Relaxed structures: ScInGaN3

One point defect at a time was put into ScInGaN3: N vacancy (site 3 of 3); Ga vacancy (site 1 of 2); Sc-on-In antisite (site 1 of 2). The perfect cell has 36 atoms. Its lattice was held, and the atoms relaxed.

A neutral N vacancy (site 3 of 3) in ScInGaN3 (C2), 36-atom cell, relaxed in r2SCAN:
35
Lattice="0.9626 -4.7974 5.1423 0.9626 4.7974 5.1423 -7.2365 0 5.06" pbc="T T T"
N -1.74 -0.034 1.276
Ga -1.081 -1.454 2.556
N -2.619 -1.601 3.86
N -0.043 -0.109 3.874
N 0.162 3.207 3.902
N -2.585 1.483 4.014
N 0.126 -3.326 4.052
Ga -1.862 -0.144 5.04
Sc 0.954 -1.664 5.134
Sc 0.945 1.493 5.076
Sc -1.777 3.162 5.123
N -3.499 -0.04 6.339
N -0.939 -1.489 6.405
N -3.448 -3.026 6.46
N -0.659 1.81 6.542
In -5.508 -0.069 7.478
In -2.716 -4.727 7.644
Ga -2.721 -1.474 7.573
In 0.072 -3.168 7.696
In 0.082 0.043 7.713
In -2.69 1.584 7.662
N -4.338 -1.587 8.948
N -4.519 4.719 8.926
N -1.803 -0.075 9.024
N -4.407 1.504 9.093
Ga -3.62 -0.122 10.105
Sc -3.551 -3.191 10.211
Sc -3.511 3.142 10.171
Sc -0.808 1.559 10.275
N -5.262 -0.07 11.435
N -2.681 -1.555 11.508
N -5.248 -2.978 11.601
Ga -4.452 -1.459 12.695
In -4.506 1.696 12.665
Ga -5.323 -0.082 15.252

A neutral N vacancy (site 3 of 3) in ScInGaN3 (C2), 36-atom cell, relaxed in PBEsol:
35
Lattice="0.9573 -4.7794 5.1196 0.9573 4.7794 5.1196 -7.2277 0 5.0434" pbc="T T T"
N -1.693 -0.049 1.242
Ga -1.046 -1.482 2.56
N -2.62 -1.584 3.845
N -0.052 -0.088 3.888
N 0.163 3.2 3.887
N 0.089 -3.26 3.987
N -2.62 1.516 3.954
Ga -1.845 -0.116 5.037
Sc 0.924 1.488 5.039
Sc -1.786 3.15 5.096
N -3.47 -0.049 6.306
N -3.475 -3.048 6.409
N -0.934 -1.52 6.383
N -0.681 1.785 6.483
In -5.471 -0.073 7.478
In -2.715 -4.719 7.625
Ga -2.702 -1.502 7.575
In -2.685 1.57 7.629
In 0.069 -3.168 7.658
In 0.068 0.031 7.666
N -4.328 -1.583 8.928
N -1.798 -0.066 9.001
N -4.427 1.511 9.034
N -4.539 4.707 8.954
Ga -3.605 -0.101 10.095
Ga 1.877 -0.033 10.141
Sc -3.495 3.132 10.12
Sc -3.556 -3.189 10.169
Sc -6.269 -1.652 10.158
Sc -0.814 1.559 10.232
N -5.261 -0.066 11.396
N -5.258 -3.006 11.52
N -2.692 -1.541 11.476
In -4.519 1.711 12.599
Ga -4.454 -1.477 12.668

A neutral Ga vacancy (site 1 of 2) in ScInGaN3 (C2), 36-atom cell, relaxed in r2SCAN:
35
Lattice="0.9626 -4.7974 5.1423 0.9626 4.7974 5.1423 -7.2365 0 5.06" pbc="T T T"
Ga -0.885 -1.6 2.557
In -0.885 1.59 2.557
N -0.01 -3.098 3.823
N -2.613 -1.558 3.84
N -0.041 -0.044 3.917
N -2.65 1.535 3.93
N 0.128 3.244 3.881
Ga -1.813 -0.086 5.069
N -3.494 -0.049 6.344
N -0.767 4.754 6.341
N -0.935 -1.554 6.377
N -0.798 1.699 6.434
N -3.616 3.126 6.44
N -3.45 -2.992 6.469
Ga -2.708 -1.494 7.667
In -5.365 0.022 7.697
In 0.077 0 7.7
In -2.672 1.555 7.733
N -4.594 1.805 8.848
N -4.428 -1.671 8.878
N -1.707 -0.088 8.932
N -4.551 4.748 8.973
Sc -3.541 -3.137 10.23
Sc -6.231 -1.61 10.195
Sc -6.266 1.579 10.212
Sc -0.815 1.579 10.247
Sc -3.541 3.173 10.23
Ga -6.231 4.711 10.248
Sc -0.85 -1.61 10.265
N -5.394 -3.263 11.387
N -5.374 -0.088 11.527
N -5.431 3.239 11.477
In -4.41 1.555 12.727
Ga -4.374 -1.494 12.792
In -1.716 0.022 12.762

A neutral Ga vacancy (site 1 of 2) in ScInGaN3 (C2), 36-atom cell, relaxed in PBEsol:
35
Lattice="0.9573 -4.7794 5.1196 0.9573 4.7794 5.1196 -7.2277 0 5.0434" pbc="T T T"
Ga -0.885 -1.576 2.547
In -0.885 1.586 2.547
N -0.002 -3.103 3.828
N -2.606 -1.549 3.827
N -0.047 -0.048 3.902
N -2.666 1.554 3.899
N 0.123 3.225 3.869
Ga -1.803 -0.073 5.073
N -0.936 -1.554 6.345
N -3.494 -0.05 6.314
N -0.766 4.732 6.312
N -3.449 -2.979 6.431
N -0.812 1.677 6.385
N -3.611 3.112 6.401
Ga -2.697 -1.508 7.663
In -5.357 0.019 7.673
In 0.072 0 7.667
In -2.674 1.548 7.707
N -4.592 1.801 8.826
N -4.431 -1.667 8.856
N -1.711 -0.082 8.911
N -4.548 4.73 8.943
Sc -3.542 -3.135 10.188
Sc -6.228 -1.605 10.154
Sc -0.856 -1.605 10.222
Sc -6.261 1.571 10.175
Sc -0.823 1.571 10.202
Sc -3.542 3.164 10.188
Ga -6.238 4.707 10.185
N -5.375 -3.226 11.358
N -5.435 3.23 11.43
N -5.373 -0.082 11.465
Ga -4.387 -1.508 12.714
In -1.727 0.019 12.704
In -4.41 1.548 12.67

A neutral Sc-on-In antisite (site 1 of 2) in ScInGaN3 (C2), 36-atom cell, relaxed in r2SCAN:
36
Lattice="0.9626 -4.7974 5.1423 0.9626 4.7974 5.1423 -7.2365 0 5.06" pbc="T T T"
Ga -0.871 -1.6 2.574
In -0.886 1.573 2.56
N 0.017 -3.093 3.825
N -2.608 -1.539 3.82
N -0.063 -0.038 3.923
Ga -1.77 -0.15 5.115
Sc -4.507 1.581 5.095
Sc -1.77 3.168 5.115
Sc 0.958 -1.637 5.151
N -3.478 -0.038 6.306
N -0.731 4.764 6.322
N -3.558 -3.093 6.404
N -0.933 -1.539 6.41
N -0.812 1.68 6.412
In -5.389 0.001 7.645
In -2.667 -4.768 7.669
Ga -2.67 -1.6 7.656
In 0.089 0.029 7.703
In -2.655 1.573 7.67
N -4.414 -1.593 8.945
N -4.496 1.67 8.923
N -1.766 -3.118 8.96
N 1.097 -1.537 8.995
N -1.848 -0.034 9.051
Ga -3.561 -0.162 10.218
Sc -6.27 1.581 10.195
Sc -3.536 3.16 10.221
Ga -6.254 4.636 10.214
Sc -0.808 1.58 10.257
N -5.233 0 11.435
N -5.318 -3.128 11.509
N -2.713 -1.537 11.52
N -5.401 3.204 11.487
Ga -4.426 -1.563 12.787
Sc -4.426 1.57 12.787
N -3.619 0 14.14

A neutral Sc-on-In antisite (site 1 of 2) in ScInGaN3 (C2), 36-atom cell, relaxed in PBEsol:
36
Lattice="0.9573 -4.7794 5.1196 0.9573 4.7794 5.1196 -7.2277 0 5.0434" pbc="T T T"
Ga -0.866 -1.575 2.572
In -0.886 1.573 2.551
N 0.023 -3.09 3.823
N -2.601 -1.542 3.808
N 0.144 3.243 3.838
N -0.054 -0.048 3.9
Sc 0.951 -1.63 5.131
Ga -1.771 -0.094 5.094
Sc -4.504 1.582 5.077
Sc -1.771 3.16 5.094
N -3.488 -0.048 6.288
N -0.742 4.733 6.299
N -3.565 -3.09 6.365
N -0.941 -1.542 6.38
N -0.829 1.645 6.354
In -2.668 -4.749 7.636
Ga -2.676 -1.575 7.617
In -5.385 -0.004 7.616
In -2.656 1.573 7.638
In 0.083 0.031 7.672
N -4.414 -1.607 8.912
N -4.477 1.627 8.919
N -1.756 -3.134 8.954
N -1.842 -0.046 9.009
Ga -3.571 -0.116 10.167
Sc -6.266 1.582 10.155
Sc -0.814 1.583 10.214
Sc -3.535 3.15 10.177
Ga -6.242 4.664 10.184
N -5.335 -3.152 11.432
N -5.239 -0.009 11.397
N -5.398 3.172 11.439
N -2.728 -1.537 11.47
Ga -4.427 -1.516 12.735
Sc -4.427 1.572 12.735
N -3.616 -0.009 14.073
